Relaxed structures: Ge2SiN4

In Ge2SiN4, every Ge atom was replaced by Ti or Hf. Each began in the structure of Ge2SiN4, and the atoms and the lattice relaxed within its symmetry.

Hf2SiN4 (Cc), relaxed in PBEsol (VASP):
{"group": "Cc", "cell": {"a": 6.65, "b": 10.366, "c": 5.691, "beta": 125.17}, "sites": [["Hf", "4a", 0.3211, 0.3629, 0.2458], ["Hf", "4a", 0.4715, 0.1614, 0.9683], ["N", "4a", 0.0239, 0.4765, 0.168], ["N", "4a", 0.0735, 0.0099, 0.5974], ["N", "4a", 0.1545, 0.2541, 0.8805], ["N", "4a", 0.237, 0.234, 0.4626], ["Si", "4a", 0.2185, 0.0687, 0.4273]]}

Ti2SiN4 (Cc), held on the lattice of Ge2SiN4, relaxed in PBEsol (VASP):
{"group": "Cc", "cell": {"a": 6.728, "b": 9.449, "c": 5.786, "beta": 125.43}, "sites": [["N", "4a", 0.0106, 0.4979, 0.0894], ["N", "4a", 0.0521, 0.0012, 0.0515], ["N", "4a", 0.1898, 0.2536, 0.9307], ["N", "4a", 0.2408, 0.2397, 0.4673], ["Si", "4a", 0.2107, 0.0572, 0.4075], ["Ti", "4a", 0.0119, 0.3046, 0.5467], ["Ti", "4a", 0.2841, 0.3709, 0.2568]]}
